Relaxed structures: NaSbF6

A uniaxial stress strained NaSbF6 along [111]. Positive strain is tensile. The atoms and the rest of the lattice relaxed, so that the only stress is the imposed one.

NaSbF6 (Fm-3m), relaxed in TPSS (VASP):
{"group": "Fm-3m", "cell": {"a": 8.456}, "sites": [["F", "24e", 0, 0, 0.2259], ["Na", "4b", 0, 0, 0.5], ["Sb", "4a", 0, 0, 0]]}

NaSbF6 (Fm-3m), -1.5% uniaxial strain along [111], relaxed in r2SCAN (VASP) (doubtful):
{"group": "R-3m", "cell": {"a": 5.89, "c": 14.117}, "sites": [["F", "18h", 0.0303, 0.5151, 0.7439], ["Na", "3b", 0, 0, 0.5], ["Sb", "3a", 0, 0, 0]]}

NaSbF6 (Fm-3m), -1.5% uniaxial strain along [111], relaxed in PBEsol (GPAW):
{"group": "R-3m", "cell": {"a": 5.957, "c": 14.289}, "sites": [["F", "18h", 0.0333, 0.5167, 0.7431], ["Na", "3b", 0, 0, 0.5], ["Sb", "3a", 0, 0, 0]]}

NaSbF6 (Fm-3m), -1.5% uniaxial strain along [111], relaxed in TPSS (VASP):
{"group": "R-3m", "cell": {"a": 6.016, "c": 14.428}, "sites": [["F", "18h", 0.0338, 0.5169, 0.7429], ["Na", "3b", 0, 0, 0.5], ["Sb", "3a", 0, 0, 0]]}

NaSbF6 (Fm-3m), -1.5% uniaxial strain along [111], relaxed in LDA (CP2K):
{"group": "R-3m", "cell": {"a": 5.846, "c": 14.015}, "sites": [["F", "18h", 0.0253, 0.5127, 0.7452], ["Na", "3b", 0, 0, 0.5], ["Sb", "3a", 0, 0, 0]]}

NaSbF6 (Fm-3m), +1.5% uniaxial strain along [111], relaxed in r2SCAN (VASP) (doubtful):
{"group": "R-3m", "cell": {"a": 5.812, "c": 14.547}, "sites": [["F", "18h", 0.0266, 0.5133, 0.7419], ["Na", "3b", 0, 0, 0.5], ["Sb", "3a", 0, 0, 0]]}

NaSbF6 (Fm-3m), +1.5% uniaxial strain along [111], relaxed in PBEsol (GPAW):
{"group": "R-3m", "cell": {"a": 5.883, "c": 14.724}, "sites": [["F", "18h", 0.0299, 0.515, 0.7411], ["Na", "3b", 0, 0, 0.5], ["Sb", "3a", 0, 0, 0]]}

NaSbF6 (Fm-3m), +1.5% uniaxial strain along [111], relaxed in TPSS (VASP):
{"group": "R-3m", "cell": {"a": 5.943, "c": 14.867}, "sites": [["F", "18h", 0.0306, 0.5153, 0.741], ["Na", "3b", 0, 0, 0.5], ["Sb", "3a", 0, 0, 0]]}

NaSbF6 (Fm-3m), +1.5% uniaxial strain along [111], relaxed in LDA (CP2K):
{"group": "R-3m", "cell": {"a": 5.768, "c": 14.442}, "sites": [["F", "18h", 0.0215, 0.5107, 0.7431], ["Na", "3b", 0, 0, 0.5], ["Sb", "3a", 0, 0, 0]]}

NaSbF6 (Fm-3m), +3% uniaxial strain along [111], relaxed in r2SCAN (VASP) (doubtful):
{"group": "R-3m", "cell": {"a": 5.775, "c": 14.762}, "sites": [["F", "18h", 0.0249, 0.5125, 0.7409], ["Na", "3b", 0, 0, 0.5], ["Sb", "3a", 0, 0, 0]]}

NaSbF6 (Fm-3m), +3% uniaxial strain along [111], relaxed in PBEsol (GPAW):
{"group": "R-3m", "cell": {"a": 5.847, "c": 14.941}, "sites": [["F", "18h", 0.0283, 0.5142, 0.7401], ["Na", "3b", 0, 0, 0.5], ["Sb", "3a", 0, 0, 0]]}

NaSbF6 (Fm-3m), +3% uniaxial strain along [111], relaxed in TPSS (VASP):
{"group": "R-3m", "cell": {"a": 5.908, "c": 15.087}, "sites": [["F", "18h", 0.0291, 0.5145, 0.7401], ["Na", "3b", 0, 0, 0.5], ["Sb", "3a", 0, 0, 0]]}

NaSbF6 (Fm-3m), +3% uniaxial strain along [111], relaxed in LDA (CP2K):
{"group": "R-3m", "cell": {"a": 5.73, "c": 14.655}, "sites": [["F", "18h", 0.0196, 0.5098, 0.7421], ["Na", "3b", 0, 0, 0.5], ["Sb", "3a", 0, 0, 0]]}

NaSbF6 (Fm-3m), +3% uniaxial strain along [111], other dimensions held, relaxed in r2SCAN (VASP) (doubtful):
{"group": "R-3m", "cell": {"a": 5.851, "c": 14.762}, "sites": [["F", "18h", 0.0284, 0.5142, 0.741], ["Na", "3b", 0, 0, 0.5], ["Sb", "3a", 0, 0, 0]]}

NaSbF6 (Fm-3m), +3% uniaxial strain along [111], other dimensions held, relaxed in PBEsol (GPAW):
{"group": "R-3m", "cell": {"a": 5.922, "c": 14.941}, "sites": [["F", "18h", 0.0316, 0.5158, 0.7401], ["Na", "3b", 0, 0, 0.5], ["Sb", "3a", 0, 0, 0]]}

NaSbF6 (Fm-3m), +3% uniaxial strain along [111], other dimensions held, relaxed in TPSS (VASP):
{"group": "R-3m", "cell": {"a": 5.98, "c": 15.087}, "sites": [["F", "18h", 0.0322, 0.5161, 0.7401], ["Na", "3b", 0, 0, 0.5], ["Sb", "3a", 0, 0, 0]]}

NaSbF6 (Fm-3m), +3% uniaxial strain along [111], other dimensions held, relaxed in LDA (CP2K):
{"group": "R-3m", "cell": {"a": 5.809, "c": 14.655}, "sites": [["F", "18h", 0.0231, 0.5116, 0.7421], ["Na", "3b", 0, 0, 0.5], ["Sb", "3a", 0, 0, 0]]}
